Relaxed structures: Hf2S4Br3Cl

In Hf2S4Br3Cl, every Hf atom was replaced by Ti or Zr. Each began in the structure of Hf2S4Br3Cl, and the atoms and the lattice relaxed within its symmetry.

Hf2S4Br3Cl (P1), relaxed in r2SCAN+D3(BJ) (our DFT code):
10
Lattice="6.6136 -0.0391 -0.0569 3.2677 5.9489 -0.0028 2.5922 1.6488 6.428" pbc="T T T"
S 3.455 2.96 0.721
Br 6.121 0.478 1.535
Br 6.113 5.406 1.539
S 8.418 2.934 1.906
S 4.101 4.607 4.428
Br 6.339 2.111 4.798
Cl 6.291 7.155 4.981
S 9.046 4.595 5.592
Hf 4.218 2.94 6.413
Hf 10.858 6.257 6.357

Hf2S4Br3Cl (P1), relaxed in BEEF-vdW (VASP):
10
Lattice="6.7667 -0.0376 -0.0709 3.3447 5.9988 -0.0333 2.6419 1.6362 6.7698" pbc="T T T"
S 3.488 2.987 0.713
Br 6.278 0.484 1.54
Br 6.267 5.465 1.519
S 8.595 2.962 1.881
S 4.203 4.619 4.747
Br 6.463 2.087 5.11
Cl 6.414 7.19 5.285
S 9.294 4.606 5.896
Hf 4.307 2.94 6.741
Hf 11.1 6.284 6.665

Hf2S4Br3Cl (P1), relaxed in HSE06+D3(BJ) (our DFT code):
10
Lattice="6.5297 -0.0341 -0.0649 3.2305 5.9063 -0.0016 2.5514 1.6443 6.2658" pbc="T T T"
S 3.436 2.936 0.723
Br 6.035 0.49 1.515
Br 6.043 5.36 1.536
S 8.319 2.919 1.89
S 4.036 4.579 4.277
Br 6.251 2.121 4.639
Cl 6.214 7.098 4.821
S 8.901 4.576 5.423
Hf 10.716 6.221 6.187
Hf 4.157 2.927 6.252

Hf2S4Br3Cl (P1), relaxed in LDA (SIESTA):
10
Lattice="6.4274 -0.04 -0.0606 3.1743 5.8326 0.0082 2.5129 1.6311 6.154" pbc="T T T"
S 3.418 2.9 0.682
Br 5.928 0.48 1.51
Br 5.929 5.279 1.532
S 8.201 2.875 1.905
S 3.962 4.529 4.164
Br 6.166 2.106 4.545
Cl 6.119 7.018 4.729
S 8.724 4.519 5.364
Hf 4.09 2.902 6.145
Hf 10.55 6.141 6.085

Ti2S4Br3Cl (P1), relaxed in rVV10 (our DFT code):
10
Lattice="6.5428 -0.043 -0.1176 3.2281 5.7589 0.0124 2.5034 1.6434 6.254" pbc="T T T"
S 3.385 2.848 0.681
Br 6.003 0.465 1.437
Br 6.003 5.204 1.497
S 8.304 2.826 1.813
S 4.019 4.511 4.3
Br 6.248 2.114 4.629
Cl 6.204 6.976 4.857
S 8.919 4.507 5.41
Ti 10.688 6.082 6.138
Ti 4.101 2.907 6.237

Ti2S4Br3Cl (P1), relaxed in BEEF-vdW (VASP):
10
Lattice="6.66 -0.0429 -0.1324 3.2854 5.7585 -0.0186 2.5418 1.6133 6.6719" pbc="T T T"
S 3.383 2.856 0.664
Br 6.139 0.451 1.432
Br 6.121 5.225 1.457
S 8.44 2.824 1.762
S 4.091 4.486 4.721
Br 6.345 2.059 5.034
Cl 6.292 6.958 5.241
S 9.131 4.468 5.801
Ti 10.864 6.061 6.526
Ti 4.172 2.869 6.64

Ti2S4Br3Cl (P1), relaxed in HSE06+D3(BJ) (our DFT code):
10
Lattice="6.3849 -0.0383 -0.1234 3.1532 5.6314 -0.0007 2.4361 1.5982 6.1365" pbc="T T T"
S 3.314 2.789 0.66
Br 5.886 0.453 1.396
Br 5.886 5.099 1.449
S 8.102 2.77 1.752
S 3.916 4.402 4.229
Br 6.068 2.055 4.544
Cl 6.031 6.812 4.747
S 8.685 4.398 5.298
Ti 10.419 5.941 6.008
Ti 3.998 2.835 6.115

Ti2S4Br3Cl (P1), relaxed in LDA (SIESTA):
10
Lattice="6.3154 -0.0433 -0.1336 3.1142 5.6052 -0.0076 2.3966 1.5888 6.0343" pbc="T T T"
S 3.321 2.777 0.63
Br 5.807 0.459 1.385
Br 5.807 5.061 1.433
S 8.034 2.753 1.769
S 3.843 4.377 4.09
Br 5.997 2.05 4.44
Cl 5.951 6.771 4.646
S 8.533 4.37 5.205
Ti 10.296 5.906 5.889
Ti 3.938 2.821 6.012

Zr2S4Br3Cl (P1), relaxed in rVV10 (our DFT code):
10
Lattice="6.7019 -0.037 -0.0519 3.3142 6.0561 0.037 2.6321 1.7198 6.3706" pbc="T T T"
S 3.511 3.004 0.751
Br 6.166 0.511 1.572
Br 6.18 5.468 1.619
S 8.548 2.983 1.96
S 4.147 4.733 4.361
Br 6.451 2.231 4.709
Cl 6.41 7.308 4.931
S 9.167 4.731 5.549
Zr 11.015 6.417 6.33
Zr 4.278 3.029 6.368

Zr2S4Br3Cl (P1), relaxed in BEEF-vdW (VASP):
10
Lattice="6.8351 -0.0359 -0.0755 3.3805 6.0503 -0.0117 2.6649 1.6758 6.7801" pbc="T T T"
S 3.511 3.009 0.73
Br 6.338 0.497 1.554
Br 6.333 5.493 1.556
S 8.698 2.983 1.889
S 4.226 4.689 4.765
Br 6.528 2.154 5.102
Cl 6.48 7.269 5.296
S 9.397 4.677 5.906
Zr 11.209 6.377 6.688
Zr 4.348 2.98 6.756

Zr2S4Br3Cl (P1), relaxed in HSE06+D3(BJ) (our DFT code):
10
Lattice="6.5604 -0.0327 -0.0691 3.2472 5.9298 0.0157 2.56 1.6723 6.2562" pbc="T T T"
S 3.445 2.945 0.733
Br 6.055 0.504 1.523
Br 6.07 5.361 1.563
S 8.368 2.927 1.891
S 4.042 4.621 4.28
Br 6.283 2.174 4.617
Cl 6.249 7.138 4.816
S 8.948 4.621 5.416
Zr 4.173 2.952 6.246
Zr 10.765 6.276 6.186

Zr2S4Br3Cl (P1), relaxed in LDA (SIESTA):
10
Lattice="6.4801 -0.0395 -0.0616 3.2012 5.8871 0.0255 2.5331 1.6659 6.1563" pbc="T T T"
S 3.44 2.924 0.697
Br 5.966 0.498 1.529
Br 5.974 5.308 1.569
S 8.282 2.899 1.919
S 3.979 4.592 4.169
Br 6.225 2.169 4.528
Cl 6.178 7.092 4.727
S 8.802 4.584 5.368
Zr 10.636 6.23 6.098
Zr 4.123 2.936 6.152

Ti2S4Br3Cl (P1), held on the lattice of Hf2S4Br3Cl, relaxed in r2SCAN+D3(BJ) (our DFT code):
10
Lattice="6.6135 -0.0391 -0.0567 3.2677 5.9489 -0.0025 2.5923 1.649 6.4275" pbc="T T T"
S 3.361 2.955 0.655
Br 6.109 0.425 1.47
Br 6.09 5.449 1.467
S 8.371 2.931 1.826
S 4.142 4.609 4.504
Br 6.363 2.065 4.871
Cl 6.313 7.213 5.048
S 9.14 4.599 5.661
Ti 4.211 2.963 6.41
Ti 10.861 6.234 6.359

Ti2S4Br3Cl (P1), held on the lattice of Hf2S4Br3Cl, relaxed in rVV10 (our DFT code):
10
Lattice="6.6595 -0.0387 -0.0518 3.2913 6.0178 0.0191 2.6149 1.6893 6.3713" pbc="T T T"
S 3.401 2.983 0.668
Br 6.13 0.439 1.493
Br 6.123 5.498 1.512
S 8.438 2.963 1.872
S 4.172 4.685 4.426
Br 6.419 2.124 4.796
Cl 6.373 7.314 5
S 9.197 4.68 5.616
Ti 10.949 6.322 6.321
Ti 4.243 3.023 6.36

Ti2S4Br3Cl (P1), held on the lattice of Hf2S4Br3Cl, relaxed in BEEF-vdW (VASP):
10
Lattice="6.7667 -0.0378 -0.0735 3.3445 5.9985 -0.0368 2.6392 1.6336 6.7699" pbc="T T T"
S 3.392 2.982 0.649
Br 6.245 0.433 1.473
Br 6.227 5.508 1.452
S 8.549 2.96 1.801
S 4.235 4.616 4.819
Br 6.511 2.042 5.179
Cl 6.467 7.244 5.338
S 9.378 4.606 5.955
Ti 4.293 2.956 6.738
Ti 11.094 6.258 6.664

Ti2S4Br3Cl (P1), held on the lattice of Hf2S4Br3Cl, relaxed in HSE06+D3(BJ) (our DFT code):
10
Lattice="6.5297 -0.0342 -0.0645 3.2305 5.9062 -0.0013 2.5517 1.6445 6.2662" pbc="T T T"
S 3.335 2.931 0.647
Br 6.042 0.431 1.443
Br 6.035 5.407 1.454
S 8.263 2.917 1.797
S 4.088 4.583 4.368
Br 6.256 2.068 4.722
Cl 6.218 7.162 4.895
S 9.002 4.579 5.502
Ti 4.151 2.957 6.249
Ti 10.719 6.191 6.191

Ti2S4Br3Cl (P1), held on the lattice of Hf2S4Br3Cl, relaxed in LDA (SIESTA):
10
Lattice="6.4276 -0.04 -0.061 3.1744 5.8325 0.0078 2.5126 1.6309 6.1544" pbc="T T T"
S 3.335 2.894 0.624
Br 5.931 0.435 1.45
Br 5.921 5.316 1.46
S 8.159 2.871 1.84
S 4.002 4.535 4.224
Br 6.169 2.061 4.613
Cl 6.118 7.07 4.8
S 8.811 4.522 5.422
Ti 4.083 2.923 6.141
Ti 10.555 6.121 6.087
